Relaxed structures: Nb3WMo3

Biaxial strain was applied to Nb3WMo3 in the (0001) plane. Positive strain is tensile. The atoms and the rest of the lattice relaxed, so that the only stress is the imposed one.

Nb3WMo3 (R3m), relaxed in PBEsol (VASP):
{"group": "R3m", "cell": {"a": 3.05, "c": 43.485}, "sites": [["Mo", "3a", 0, 0, 0.2873], ["Mo", "3a", 0, 0, 0.428], ["Mo", "3a", 0, 0, 0.9989], ["Nb", "3a", 0, 0, 0.1423], ["Nb", "3a", 0, 0, 0.5718], ["Nb", "3a", 0, 0, 0.7143], ["W", "3a", 0, 0, 0.8574]]}

Nb3WMo3 (R3m), +1% biaxial strain in the (0001) plane, relaxed in r2SCAN (VASP):
{"group": "R3m", "cell": {"a": 3.108, "c": 43.509}, "sites": [["Mo", "3a", 0, 0, 0.2874], ["Mo", "3a", 0, 0, 0.4279], ["Mo", "3a", 0, 0, 0.9987], ["Nb", "3a", 0, 0, 0.1424], ["Nb", "3a", 0, 0, 0.5717], ["Nb", "3a", 0, 0, 0.7144], ["W", "3a", 0, 0, 0.8574]]}

Nb3WMo3 (R3m), +1% biaxial strain in the (0001) plane, relaxed in PBEsol (VASP):
{"group": "R3m", "cell": {"a": 3.081, "c": 43.111}, "sites": [["Mo", "3a", 0, 0, 0.2873], ["Mo", "3a", 0, 0, 0.4279], ["Mo", "3a", 0, 0, 0.9989], ["Nb", "3a", 0, 0, 0.1423], ["Nb", "3a", 0, 0, 0.5718], ["Nb", "3a", 0, 0, 0.7143], ["W", "3a", 0, 0, 0.8574]]}

Nb3WMo3 (R3m), +2% biaxial strain in the (0001) plane, relaxed in r2SCAN (VASP):
{"group": "R3m", "cell": {"a": 3.139, "c": 43.155}, "sites": [["Mo", "3a", 0, 0, 0.2875], ["Mo", "3a", 0, 0, 0.4279], ["Mo", "3a", 0, 0, 0.9987], ["Nb", "3a", 0, 0, 0.1424], ["Nb", "3a", 0, 0, 0.5717], ["Nb", "3a", 0, 0, 0.7144], ["W", "3a", 0, 0, 0.8574]]}

Nb3WMo3 (R3m), +2% biaxial strain in the (0001) plane, relaxed in PBEsol (VASP):
{"group": "R3m", "cell": {"a": 3.111, "c": 42.726}, "sites": [["Mo", "3a", 0, 0, 0.2874], ["Mo", "3a", 0, 0, 0.4279], ["Mo", "3a", 0, 0, 0.9988], ["Nb", "3a", 0, 0, 0.1423], ["Nb", "3a", 0, 0, 0.5718], ["Nb", "3a", 0, 0, 0.7143], ["W", "3a", 0, 0, 0.8574]]}

Nb3WMo3 (R3m), +3% biaxial strain in the (0001) plane, relaxed in r2SCAN (VASP):
{"group": "R3m", "cell": {"a": 3.169, "c": 42.764}, "sites": [["Mo", "3a", 0, 0, 0.0014], ["Mo", "3a", 0, 0, 0.5721], ["Mo", "3a", 0, 0, 0.7124], ["Nb", "3a", 0, 0, 0.2856], ["Nb", "3a", 0, 0, 0.4283], ["Nb", "3a", 0, 0, 0.8576], ["W", "3a", 0, 0, 0.1426]]}

Nb3WMo3 (R3m), +3% biaxial strain in the (0001) plane, relaxed in PBEsol (VASP):
{"group": "R3m", "cell": {"a": 3.142, "c": 42.388}, "sites": [["Mo", "3a", 0, 0, 0.2875], ["Mo", "3a", 0, 0, 0.4279], ["Mo", "3a", 0, 0, 0.9987], ["Nb", "3a", 0, 0, 0.1423], ["Nb", "3a", 0, 0, 0.5719], ["Nb", "3a", 0, 0, 0.7143], ["W", "3a", 0, 0, 0.8574]]}

Nb3WMo3 (R3m), +3% biaxial strain in the (0001) plane, other dimensions held, relaxed in r2SCAN (VASP):
{"group": "R3m", "cell": {"a": 3.169, "c": 43.836}, "sites": [["Mo", "3a", 0, 0, 0.0015], ["Mo", "3a", 0, 0, 0.5721], ["Mo", "3a", 0, 0, 0.7124], ["Nb", "3a", 0, 0, 0.2855], ["Nb", "3a", 0, 0, 0.4285], ["Nb", "3a", 0, 0, 0.8575], ["W", "3a", 0, 0, 0.1426]]}

Nb3WMo3 (R3m), +3% biaxial strain in the (0001) plane, other dimensions held, relaxed in PBEsol (VASP):
{"group": "R3m", "cell": {"a": 3.142, "c": 43.485}, "sites": [["Mo", "3a", 0, 0, 0.2876], ["Mo", "3a", 0, 0, 0.4279], ["Mo", "3a", 0, 0, 0.9986], ["Nb", "3a", 0, 0, 0.1424], ["Nb", "3a", 0, 0, 0.5716], ["Nb", "3a", 0, 0, 0.7144], ["W", "3a", 0, 0, 0.8574]]}
